Relaxed structures: TaS2

In TaS2, every Ta atom was replaced by V or Nb. Each began in the structure of TaS2, and the atoms and the lattice relaxed within its symmetry.

TaS2 (P-3m1), relaxed in vdW-DF-C09 (SIESTA):
{"group": "P-3m1", "cell": {"a": 3.33, "c": 5.76}, "sites": [["S", "2d", "1/3", "2/3", 0.2685], ["Ta", "1a", 0, 0, 0]]}

VS2 (P-3m1), relaxed in PBE+D3(BJ) (VASP):
{"group": "P-3m1", "cell": {"a": 3.138, "c": 5.616}, "sites": [["S", "2d", "1/3", "2/3", 0.2613], ["V", "1a", 0, 0, 0]]}

VS2 (P-3m1), relaxed in vdW-DF-C09 (SIESTA):
{"group": "P-3m1", "cell": {"a": 3.158, "c": 5.673}, "sites": [["S", "2d", "1/3", "2/3", 0.2602], ["V", "1a", 0, 0, 0]]}

VS2 (P-3m1), held on the lattice of TaS2, spin-polarized, relaxed in PBE+D3(BJ) (VASP):
{"group": "P-3m1", "cell": {"a": 3.327, "c": 5.786}, "sites": [["S", "2d", "1/3", "2/3", 0.2428], ["V", "1a", 0, 0, 0]]}

VS2 (P-3m1), held on the lattice of TaS2, spin-polarized, relaxed in LDA (Quantum ESPRESSO):
{"group": "P-3m1", "cell": {"a": 3.287, "c": 5.724}, "sites": [["S", "2d", "1/3", "2/3", 0.2437], ["V", "1a", 0, 0, 0]]}

VS2 (P-3m1), held on the lattice of TaS2, spin-polarized, relaxed in vdW-DF-C09 (SIESTA):
{"group": "P-3m1", "cell": {"a": 3.33, "c": 5.759}, "sites": [["S", "2d", "1/3", "2/3", 0.2464], ["V", "1a", 0, 0, 0]]}
